Computed properties of Na2AgBr5 (I4mm)

Na2AgBr5 was modelled from Cs2AgBr5 (I4mm) by replacing Cs by Na.

How was it computed?
PBEsol: plane-wave DFT (VASP), gave the structure
PET-OMat-S+D3(BJ): machine-learned potential, relaxed for itself
r2SCAN: meta-GGA DFT (GPAW), relaxed for itself

Computing times, on virtual CPUs of a shared Intel Xeon server
Method | k-points | One run
PBEsol (VASP) | 4×4×4 | not given
r2SCAN (GPAW) | 4×4×4 | 3.1 min on 2 CPUs
r2SCAN0 (VASP) | 3×3×3 | not given
HSE06 (Quantum ESPRESSO) | 3×3×3 | not given
PET-OMat-S+D3(BJ) | n/a | under 1 s on 1 CPU
One run is the wall time to compute the 8-atom cell from scratch, at fixed geometry with those k-points, plus any analysis of its bands, orbitals and charges, which differs between methods.

The cell's proportions changed by 25% as it relaxed. A machine-learned potential finds that this structure, once disturbed, distorts and gains at least 81 meV per atom. The formation energy's elemental references include the Br2 molecule.

Where are the atoms?
The crystal is tetragonal (I4mm). Its primitive cell in extended XYZ format, in Å:
8
Lattice="-3.8405 3.8405 3.8916 3.8405 -3.8405 3.8916 3.8405 3.8405 -3.8916" pbc="T T T"
Br 0 0 1.085
Br -1.761 1.761 5.729
Br 1.761 1.761 5.729
Br 1.761 -1.761 5.729
Br 2.079 2.079 1.838
Ag 0 0 5.974
Na 3.841 0 3.885
Na 0 3.841 3.885

Na has 8 Br at 3.29 to 3.41 Å; Ag has 5 Br at 2.50 to 2.89 Å.

What does the calculation predict?
Method | Band gap (eV) | Formation energy (eV/atom) | Volume per atom (Å³) | Highest TO phonon at Γ (cm⁻¹)
PBEsol | 0.02 | −0.910 | 28.70 | 239
PET-OMat-S+D3(BJ) | n/a | −1.012 | 28.63 | 237
r2SCAN | 0.26 | −1.011 | 31.60 | 236

What is known of its stability?
At 0 K, PBEsol finds it unstable, with imaginary vibration at the zone centre (down to 44i cm⁻¹).